Relaxed structures: Li2Pt

Films of Li2Pt with (11-20) faces were cut to different thicknesses. Each has the bulk's composition, and bare surfaces. The in-plane lattice was held at the bulk's, and all atoms relaxed.

Li2Pt (P6/mmm), relaxed in PBEsol (Quantum ESPRESSO):
{"group": "P6/mmm", "cell": {"a": 4.138, "c": 2.647}, "sites": [["Li", "2d", "1/3", "2/3", 0.5], ["Pt", "1a", 0, 0, 0]]}

The (11-20) surface of Li2Pt (P6/mmm), 6.3 Å film, relaxed in PBEsol (Quantum ESPRESSO):
9
Lattice="2.6469 0 0 0 7.1666 0 0 0 17.1698" pbc="T T F"
Li 1.323 1.371 6.503
Li 1.323 5.795 6.503
Pt 0 3.583 6.621
Pt 0 0 8.585
Li 1.323 2.441 8.585
Li 1.323 4.725 8.585
Pt 0 3.583 10.548
Li 1.323 1.371 10.667
Li 1.323 5.795 10.667

The (11-20) surface of Li2Pt (P6/mmm), 8.3 Å film, relaxed in PBEsol (Quantum ESPRESSO):
12
Lattice="2.6469 0 0 0 7.1666 0 0 0 19.2547" pbc="T T F"
Li 1.323 1.402 6.44
Li 1.323 5.764 6.44
Pt 0 3.583 6.777
Pt 0 0 8.327
Li 1.323 2.407 8.654
Li 1.323 4.759 8.654
Li 1.323 1.176 10.601
Li 1.323 5.99 10.601
Pt 0 3.583 10.928
Pt 0 0 12.478
Li 1.323 2.181 12.815
Li 1.323 4.986 12.815

The (11-20) surface of Li2Pt (P6/mmm), 10.4 Å film, relaxed in PBEsol (Quantum ESPRESSO):
15
Lattice="2.6469 0 0 0 7.1666 0 0 0 21.3396" pbc="T T F"
Li 1.323 1.393 6.445
Li 1.323 5.773 6.445
Pt 0 3.583 6.738
Pt 0 0 8.41
Li 1.323 2.392 8.628
Li 1.323 4.774 8.628
Li 1.323 1.171 10.67
Pt 0 3.583 10.67
Li 1.323 5.996 10.67
Li 1.323 2.392 12.711
Li 1.323 4.774 12.711
Pt 0 0 12.93
Pt 0 3.583 14.601
Li 1.323 1.393 14.894
Li 1.323 5.773 14.894

The (11-20) surface of Li2Pt (P6/mmm), 12.5 Å film, relaxed in PBEsol (Quantum ESPRESSO):
18
Lattice="2.6469 0 0 0 7.1666 0 0 0 23.4245" pbc="T T F"
Li 1.323 1.397 6.441
Li 1.323 5.769 6.441
Pt 0 3.583 6.755
Pt 0 0 8.376
Li 1.323 2.392 8.632
Li 1.323 4.775 8.632
Li 1.323 1.185 10.648
Li 1.323 5.982 10.648
Pt 0 3.583 10.741
Pt 0 0 12.683
Li 1.323 2.399 12.777
Li 1.323 4.768 12.777
Li 1.323 1.191 14.793
Li 1.323 5.975 14.793
Pt 0 3.583 15.049
Pt 0 0 16.67
Li 1.323 2.186 16.984
Li 1.323 4.981 16.984
